Relaxed structures: Ge3Hf3N8

In Ge3Hf3N8, one Ge atom in 6 was replaced by Al or Bi. All runs used one cell of 28 atoms, in which the atoms and the lattice relaxed.

Al substituting for Ge in Ge3Hf3N8 (P-6), 1 in 6, spin-polarized, relaxed in PBE (VASP):
28
Lattice="0 0 6.5718 8.6244 0.0285 0 -4.2874 7.3833 0" pbc="T T T"
Hf 5.914 1.207 1.074
Hf 2.442 1.775 1.072
N -1.127 2.541 1.068
N 4.336 2.486 1.07
Hf 4.612 4.496 1.063
N 2.645 5.1 1.05
N -1.463 7.11 1.071
N 5.933 0.074 2.713
N 1.404 2.318 2.713
Ge -0.288 3.098 2.713
N -0.001 4.93 2.713
N 5.597 5.125 2.713
Al 1.773 5.588 2.713
Ge -1.453 6.086 2.713
Hf 5.914 1.207 4.352
Hf 2.442 1.775 4.354
N -1.127 2.541 4.358
N 4.336 2.486 4.356
Hf 4.612 4.496 4.363
N 2.645 5.1 4.376
N -1.463 7.11 4.355
N 5.911 0.034 5.999
N 1.405 2.31 5.999
Ge -0.286 3.081 5.999
N 0.011 4.924 5.999
N 5.642 5.099 5.999
Ge 1.794 5.564 5.999
Ge -1.441 6.104 5.999

Bi substituting for Ge in Ge3Hf3N8 (P-6), 1 in 6, spin-polarized, relaxed in PBE (VASP):
28
Lattice="0 0 6.7375 8.6349 0.0769 0 -4.2519 7.4486 0" pbc="T T T"
N 2.855 5.076 0.821
Hf 4.791 4.46 1.043
Hf 5.962 1.277 1.071
Hf 2.411 1.835 1.094
N 4.339 2.474 1.093
N -1.171 2.644 1.068
N -1.542 7.216 1.098
N 6.036 0.237 2.781
N 1.402 2.461 2.781
Ge -0.363 3.131 2.781
N -0.215 4.972 2.781
N 5.518 5.228 2.781
Bi 1.886 5.511 2.781
Ge -1.587 6.212 2.781
Hf 5.962 1.277 4.491
Hf 2.411 1.835 4.469
N 4.339 2.474 4.47
N -1.171 2.644 4.494
Hf 4.791 4.46 4.52
N -1.542 7.216 4.465
N 2.855 5.076 4.742
N 5.965 0.089 6.15
N 1.386 2.341 6.15
Ge -0.272 3.198 6.15
N -2.817 5.001 6.15
N 0.076 5.049 6.15
Ge 1.836 5.685 6.15
Ge -1.412 6.2 6.15
